Crystal record: In2GaAl3Sb6 (P-4m2)

The starting structure is that of InAlSb2 (P-4m2), with 1/3 of the In replaced by Ga in one ordered arrangement.

Structure relaxed by PBEsol in our DFT code. Also run on that structure: the hybrid PBE0 (our DFT code). Relaxed separately: the machine-learned potential PET-OMat-S+D3(BJ).

Computing times, on virtual CPUs of a shared Intel Xeon (Granite Rapids) server
Method | k-points | One run
PBEsol (our DFT code) | 6×6×2 | 2.2 min on 1 CPU
r2SCAN (VASP) | 6×6×2 | not given
PBE0 (our DFT code) | 4×4×1 | 4.3 min on 2 CPUs
PET-OMat-S+D3(BJ) | n/a | under 1 s on 1 CPU
One run is the wall time to compute the 12-atom cell from scratch, at fixed geometry with those k-points, plus any analysis of its bands, orbitals and charges, which differs between methods.

The PBE0 k-mesh misses a band edge, which was reached by a step of 0.50 eV along the PBEsol bands. The hardness isn't simulated, but is estimated as 0.151 times the shear modulus, by Teter's empirical rule. In tests on known covalent crystals, that was typically within 20% of the measured hardness, and at times 50% off. It leaves out the hardening of real samples by alloying, dopants and other defects.

{"space_group": "P-4m2 (No. 115)", "abc_angstrom": [4.435, 4.435, 18.771], "angles": [90, 90, 90], "sites": [["Al", "2e", 0, 0, 0.3403], ["Al", "1a", 0, 0, 0], ["Ga", "1c", 0.5, 0.5, 0.5], ["In", "2f", 0.5, 0.5, 0.1702], ["Sb", "2g", 0.5, 0, 0.2608], ["Sb", "2g", 0, 0.5, 0.0795], ["Sb", "2g", 0, 0.5, 0.4204]]}

Property | Method and value
Band gap (eV) | PBEsol gives 0.45, PBE0 gives 1.79
Formation energy (eV/atom) | PBEsol gives −0.094, PET-OMat-S+D3(BJ) gives −0.043
Volume per atom (Å³) | PBEsol gives 30.76, PET-OMat-S+D3(BJ) gives 30.92
Bulk modulus (GPa) | PBEsol gives 50, PET-OMat-S+D3(BJ) gives 48
Vickers hardness estimate (GPa) | PBEsol gives 3.9, PET-OMat-S+D3(BJ) gives 3.6

In PBEsol the gap is direct; the valence edge is mainly Sb p.

At 0 K, PBEsol finds no imaginary vibration at the zone centre.